Relaxed structures: Ge2Si3C3Sn2

Biaxial strain was applied to Ge2Si3C3Sn2 in the (0001) plane. Positive strain is tensile. Indices refer to the conventional cell of the ordered crystal (P3m1). The atoms and the rest of the lattice relaxed, so that the only stress is the imposed one.

Ge2Si3C3Sn2 (P3m1), unstable to distortion according to a learned potential, relaxed in rev-vdW-DF2 (VASP):
{"group": "P3m1", "cell": {"a": 3.286, "c": 17.828}, "sites": [["C", "1b", "1/3", "2/3", 0.1466], ["C", "1b", "1/3", "2/3", 0.804], ["C", "1c", "2/3", "1/3", 0.284], ["Ge", "1a", 0, 0, 0.491], ["Ge", "1a", 0, 0, 0.9666], ["Si", "1a", 0, 0, 0.8276], ["Si", "1b", "1/3", "2/3", 0.0418], ["Si", "1c", "2/3", "1/3", 0.1822], ["Sn", "1a", 0, 0, 0.3381], ["Sn", "1b", "1/3", "2/3", 0.6682]]}

Ge2Si3C3Sn2 (P3m1), +0.5% biaxial strain in the (0001) plane, relaxed in rev-vdW-DF2 (VASP):
{"group": "P3m1", "cell": {"a": 3.302, "c": 17.804}, "sites": [["C", "1b", "1/3", "2/3", 0.1465], ["C", "1b", "1/3", "2/3", 0.8041], ["C", "1c", "2/3", "1/3", 0.284], ["Ge", "1a", 0, 0, 0.4908], ["Ge", "1a", 0, 0, 0.9669], ["Si", "1a", 0, 0, 0.8281], ["Si", "1b", "1/3", "2/3", 0.0415], ["Si", "1c", "2/3", "1/3", 0.182], ["Sn", "1a", 0, 0, 0.3376], ["Sn", "1b", "1/3", "2/3", 0.6685]]}

Ge2Si3C3Sn2 (P3m1), +1% biaxial strain in the (0001) plane, relaxed in rev-vdW-DF2 (VASP):
{"group": "P3m1", "cell": {"a": 3.318, "c": 17.772}, "sites": [["C", "1b", "1/3", "2/3", 0.1464], ["C", "1b", "1/3", "2/3", 0.8043], ["C", "1c", "2/3", "1/3", 0.284], ["Ge", "1a", 0, 0, 0.4908], ["Ge", "1a", 0, 0, 0.9672], ["Si", "1a", 0, 0, 0.8285], ["Si", "1b", "1/3", "2/3", 0.0412], ["Si", "1c", "2/3", "1/3", 0.1818], ["Sn", "1a", 0, 0, 0.3371], ["Sn", "1b", "1/3", "2/3", 0.6687]]}

Ge2Si3C3Sn2 (P3m1), +1.5% biaxial strain in the (0001) plane, relaxed in rev-vdW-DF2 (VASP):
{"group": "P3m1", "cell": {"a": 3.335, "c": 17.746}, "sites": [["C", "1b", "1/3", "2/3", 0.1463], ["C", "1b", "1/3", "2/3", 0.8044], ["C", "1c", "2/3", "1/3", 0.2841], ["Ge", "1a", 0, 0, 0.4907], ["Ge", "1a", 0, 0, 0.9676], ["Si", "1a", 0, 0, 0.8289], ["Si", "1b", "1/3", "2/3", 0.0409], ["Si", "1c", "2/3", "1/3", 0.1817], ["Sn", "1a", 0, 0, 0.3367], ["Sn", "1b", "1/3", "2/3", 0.6689]]}

Ge2Si3C3Sn2 (P3m1), +1.5% biaxial strain in the (0001) plane, other dimensions held, relaxed in rev-vdW-DF2 (VASP):
{"group": "P3m1", "cell": {"a": 3.335, "c": 17.828}, "sites": [["C", "1b", "1/3", "2/3", 0.1461], ["C", "1b", "1/3", "2/3", 0.805], ["C", "1c", "2/3", "1/3", 0.2835], ["Ge", "1a", 0, 0, 0.4896], ["Ge", "1a", 0, 0, 0.9679], ["Si", "1a", 0, 0, 0.8295], ["Si", "1b", "1/3", "2/3", 0.0411], ["Si", "1c", "2/3", "1/3", 0.1814], ["Sn", "1a", 0, 0, 0.336], ["Sn", "1b", "1/3", "2/3", 0.67]]}
